Ca3TaN3 (Cmcm)

Ca3TaN3 was built from Ca3VN3 (Cmcm) by replacing V by Ta.

Our DFT code relaxed the cell in r2SCAN, with our DFT code's soft PAW datasets, plane waves to 500 eV, Gaussian smearing of 0.02 eV. That geometry also served for the hybrid HSE06 (VASP). A copy was also relaxed with PBEsol (VASP).

Computing times, on virtual CPUs of a shared AMD EPYC server
Method | k-points | One run
r2SCAN (our DFT code) | 4×4×5 | 39 s on 1 CPU
PBEsol (VASP) | 4×4×5 | not given
TASK (GPAW) | 4×4×5 | not given
SCAN (VASP) | 4×4×5 | not given
HSE06 (VASP) | 2×2×3 | not given
One run is the wall time to compute the 14-atom cell from scratch, at fixed geometry with those k-points, plus any analysis of its bands, orbitals and charges, which differs between methods.

For the thermal conductivity, force constants were fitted to randomly displaced supercells, with k-meshes of their own, for the phonons' Boltzmann equation with three-phonon, four-phonon and isotope scattering. The crystal is perfect, ordered and at its 0 K volume, and conduction and scattering by electrons are left out. With r2SCAN or PBEsol, half of about 90 measured crystals came within a fifth and nine in ten within a factor of 2, not counting the softest and most anharmonic, for which no value is given. Heat that tunnels between modes is added, by Wigner's formula. A learned potential lacks long-range dipole forces, and is typically 10 to 25% from DFT.

Method | Band gap (eV) | Formation energy (eV/atom) | Volume per atom (Å³) | Mean lattice thermal conductivity at 300 K (W/(m K))
r2SCAN | 1.00 | −1.252 | 17.06 | 5.82
HSE06 | 1.22 | n/a | n/a | n/a
PBEsol | 0.68 | −1.160 | 16.76 | 5.45

In r2SCAN the valence edge is mainly Ta d and Ta s.

At 0 K, r2SCAN finds no imaginary vibration at the zone centre.

data_Ca3TaN3
_symmetry_space_group_name_H-M 'Cmcm'
_symmetry_Int_Tables_number 63
_cell_length_a 8.744
_cell_length_b 10.636
_cell_length_c 5.137
_cell_angle_alpha 90
_cell_angle_beta 90
_cell_angle_gamma 90
loop_
_atom_site_label
_atom_site_fract_x
_atom_site_fract_y
_atom_site_fract_z
N1 0 0.1261 0.25
N2 0.203 0.3826 0.25
Ca1 0 0.1069 0.75
Ca2 0.2805 0.1111 0.25
Ta1 0 0.3081 0.25